MgIrLi2 (I4/mmm)

This crystal was built from MgIrZn2 (I4/mmm) by replacing Zn by Li.

Method
The geometry is from PBEsol (GPAW, 550 eV cutoff) under symmetry constraints. Values from the hybrid HSE06 (VASP), the machine-learned potential PET-MAD-S 1.6 and r2SCAN (GPAW) follow a separate relaxation.

Computing times, on virtual CPUs of a shared Intel Xeon server
Method | k-points | One run
PBEsol (GPAW) | 13×13×13 | 2.5 min on 2 CPUs
r2SCAN (GPAW) | 13×13×13 | 3.5 min on 4 CPUs
mBEEF (VASP) | 13×13×13 | not given
HSE03 (VASP) | 10×10×10 | not given
HSE06 (VASP) | 10×10×10 | not given
RPA@r2SCAN (VASP) | n/a | not given
PET-MAD-S 1.6 | n/a | under 1 s on 1 CPU
One run is the wall time to compute the 4-atom cell from scratch, at fixed geometry with those k-points, plus any analysis of its bands, orbitals and charges, which differs between methods. HSE03 (VASP) takes its exact exchange from every second k-point along each axis. HSE06 (VASP) takes its exact exchange from every second k-point along each axis. The RPA's time for a cell covers about twenty starts of its program, on the primitive cell and several k-meshes, which count as one run.

The Fermi velocity is from interpolated bands, which at times puts it 10 to 20% too low. HSE06 tends to make a metal's bands too wide and its moments too large, so a GGA is often nearer to measurement. The density of states is a broadened average over interpolated bands, and can be 20% or more from the value at the Fermi level itself.

Properties
Property | PBEsol | HSE06 | PET-MAD-S 1.6 | r2SCAN
Formation energy (eV/atom) | −0.026 | −0.132 | −0.137 | −0.090
Volume per atom (Å³) | 14.52 | 14.50 | 14.38 | 14.59
Density of states at E_F (states/eV per atom) | 0.48 | 0.30 | n/a | 0.46
Highest phonon at Γ (cm⁻¹) | 443 | n/a | 467 | 446
Mean Fermi velocity (10⁵ m/s) | 4.5 | 8.6 | n/a | 4.7

It has no band gap in PBEsol. It has none in HSE03 or HSE06 either. With 18×18×18 k-points in place of 13×13×13, PBEsol gives a density of states at E_F of 0.44 states/eV per atom and a mean Fermi velocity of 5.1 × 10⁵ m/s.

Stability
At 0 K, PBEsol finds it unstable against strain. In PBEsol another structure, of space group F-43m, lies 41 meV/atom lower. The RPA's numerical error is about 5 meV per atom in a crystal with a clear gap and 15 in one without, or at times three times that, so it doesn't resolve smaller differences. In RPA@r2SCAN (VASP), at the PBEsol geometry and so with some strain energy, this crystal's formation energy from the elements is −0.078 eV/atom, and another structure, of space group F-43m, lies 37 meV/atom lower.

Structure
The crystal is tetragonal (I4/mmm). Its primitive cell in JSON:
{"lattice_angstrom": [[-1.9126, 1.9126, 3.9688], [1.9126, -1.9126, 3.9688], [1.9126, 1.9126, -3.9688]], "species": ["Mg", "Li", "Li", "Ir"], "fractional": [[0.0, 0.0, 0.0], [0.75, 0.25, 0.5], [0.25, 0.75, 0.5], [0.5, 0.5, 0.0]]}